Relaxed structures: Pd3Cu3Ge2

In Pd3Cu3Ge2 at 4 GPa, every Cu atom was replaced by Ag or Au. Each began in the structure of Pd3Cu3Ge2, and the atoms and the lattice relaxed at 4 GPa within its symmetry.

Pd3Cu3Ge2 (R-3m), at 4 GPa, relaxed in PBE (GPAW):
{"group": "R-3m", "cell": {"a": 4.227, "c": 21.348}, "sites": [["Cu", "3b", 0, 0, 0.5], ["Cu", "6c", 0, 0, 0.3796], ["Ge", "6c", 0, 0, 0.2528], ["Pd", "3a", 0, 0, 0], ["Pd", "6c", 0, 0, 0.1273]]}

Pd3Ag3Ge2 (R-3m), at 4 GPa, relaxed in PBE (GPAW):
{"group": "R-3m", "cell": {"a": 4.446, "c": 22.504}, "sites": [["Ag", "3b", 0, 0, 0.5], ["Ag", "6c", 0, 0, 0.374], ["Ge", "6c", 0, 0, 0.2408], ["Pd", "3a", 0, 0, 0], ["Pd", "6c", 0, 0, 0.1213]]}

Pd3Au3Ge2 (R-3m), at 4 GPa, relaxed in PBE (GPAW):
{"group": "R-3m", "cell": {"a": 4.446, "c": 23.02}, "sites": [["Au", "3b", 0, 0, 0.5], ["Au", "6c", 0, 0, 0.3759], ["Ge", "6c", 0, 0, 0.2434], ["Pd", "3a", 0, 0, 0], ["Pd", "6c", 0, 0, 0.122]]}

Pd3Au3Ge2 (R-3m), at 4 GPa, relaxed in r2SCAN (GPAW):
{"group": "R-3m", "cell": {"a": 4.383, "c": 23.234}, "sites": [["Au", "3b", 0, 0, 0.5], ["Au", "6c", 0, 0, 0.3773], ["Ge", "6c", 0, 0, 0.243], ["Pd", "3a", 0, 0, 0], ["Pd", "6c", 0, 0, 0.1211]]}
